Relaxed structures: WTe2

One point defect at a time was put into WTe2: W-on-Te antisite; W vacancy; W interstitial. The perfect cell has 24 atoms. Its lattice was held, and the atoms relaxed.

A neutral W-on-Te antisite in WTe2 (P63/mmc), 24-atom cell, relaxed in r2SCAN+rVV10 (VASP):
{"group": "P3m1", "cell": {"a": 7.09, "c": 14.242}, "sites": [["Te", "1a", 0, 0, 0.8881], ["Te", "1c", "2/3", "1/3", 0.1268], ["Te", "1c", "2/3", "1/3", 0.3811], ["Te", "3d", 0.0016, 0.5008, 0.8702], ["Te", "3d", 0.0028, 0.5014, 0.6211], ["Te", "3d", 0.165, 0.3301, 0.38], ["Te", "3d", 0.1677, 0.3354, 0.1271], ["W", "1a", 0, 0, 0.2521], ["W", "1a", 0, 0, 0.6241], ["W", "1c", "2/3", "1/3", 0.7453], ["W", "3d", 0.1471, 0.2942, 0.7413], ["W", "3d", 0.5007, 0.0014, 0.2544]]}

A neutral W-on-Te antisite in WTe2 (P63/mmc), 24-atom cell, relaxed in rev-vdW-DF2 (VASP):
{"group": "P3m1", "cell": {"a": 7.072, "c": 14.114}, "sites": [["Te", "1a", 0, 0, 0.891], ["Te", "1c", "2/3", "1/3", 0.1239], ["Te", "1c", "2/3", "1/3", 0.3839], ["Te", "3d", 0.0021, 0.5011, 0.873], ["Te", "3d", 0.0024, 0.5012, 0.6187], ["Te", "3d", 0.1649, 0.3297, 0.3827], ["Te", "3d", 0.1678, 0.3357, 0.1244], ["W", "1a", 0, 0, 0.2519], ["W", "1a", 0, 0, 0.6208], ["W", "1c", "2/3", "1/3", 0.7457], ["W", "3d", 0.1467, 0.2934, 0.7411], ["W", "3d", 0.5009, 0.0017, 0.2544]]}

A neutral W vacancy in WTe2 (P63/mmc), 24-atom cell, relaxed in r2SCAN+rVV10 (VASP):
{"group": "P-6m2", "cell": {"a": 7.09, "c": 14.242}, "sites": [["Te", "2h", "1/3", "2/3", 0.1474], ["Te", "2i", "2/3", "1/3", 0.3725], ["Te", "6n", 0.1661, 0.3322, 0.374], ["Te", "6n", 0.323, 0.1615, 0.1173], ["W", "1d", "1/3", "2/3", 0.5], ["W", "3j", 0.1939, 0.3878, 0], ["W", "3k", 0.3353, 0.1676, 0.5]]}

A neutral W vacancy in WTe2 (P63/mmc), 24-atom cell, relaxed in rev-vdW-DF2 (VASP):
{"group": "P-6m2", "cell": {"a": 7.072, "c": 14.114}, "sites": [["Te", "2g", 0, 0, 0.3698], ["Te", "2i", "2/3", "1/3", 0.1458], ["Te", "6n", 0.0009, 0.5005, 0.3712], ["Te", "6n", 0.1677, 0.3354, 0.1198], ["W", "1f", "2/3", "1/3", 0.5], ["W", "3j", 0.5217, 0.0434, 0], ["W", "3k", 0.1657, 0.3314, 0.5]]}

A neutral W interstitial in WTe2 (P63/mmc), 24-atom cell, relaxed in r2SCAN+rVV10 (VASP):
25
Lattice="7.0904 0 0 -3.5452 6.1404 0 0 0 14.2419" pbc="T T T"
Te 1.737 1.003 1.772
Te 5.27 0.985 1.759
Te -0.057 4.06 1.763
Te 3.488 4.071 1.759
W -0.052 2.015 3.56
W 3.511 2.027 3.56
W -1.827 5.088 3.56
W 1.716 5.084 3.56
Te 1.737 1.003 5.349
Te 5.27 0.985 5.362
Te -0.057 4.06 5.358
Te 3.488 4.071 5.362
Te -0.004 1.918 8.683
Te -1.887 5.179 8.684
Te 3.714 2.144 8.843
Te 1.508 4.964 8.961
W 3.1 0.2 10.681
W 5.589 0.929 10.681
W 1.721 2.583 10.681
W -0.578 3.76 10.681
W 3.597 4.373 10.681
Te 1.508 4.964 12.402
Te 3.714 2.144 12.52
Te -0.004 1.918 12.68
Te -1.887 5.179 12.679

A neutral W interstitial in WTe2 (P63/mmc), 24-atom cell, relaxed in rev-vdW-DF2 (VASP):
25
Lattice="7.0719 0 0 -3.5359 6.1244 0 0 0 14.1142" pbc="T T T"
Te 1.735 1.001 1.724
Te 5.255 0.98 1.704
Te -0.058 4.049 1.712
Te 3.477 4.061 1.704
W -0.056 2.008 3.529
W 3.507 2.024 3.529
W -1.825 5.071 3.529
W 1.711 5.07 3.529
Te 1.735 1.001 5.333
Te -0.058 4.049 5.346
Te 5.255 0.98 5.353
Te 3.477 4.061 5.353
Te -0.003 1.915 8.546
Te -1.879 5.165 8.546
Te 3.717 2.146 8.739
Te 1.507 4.953 8.861
W 3.069 0.202 10.586
W 5.588 0.93 10.586
W 1.709 2.557 10.586
W -0.605 3.734 10.586
W 3.599 4.375 10.586
Te 1.507 4.953 12.31
Te 3.717 2.146 12.432
Te -0.003 1.915 12.625
Te -1.879 5.165 12.625
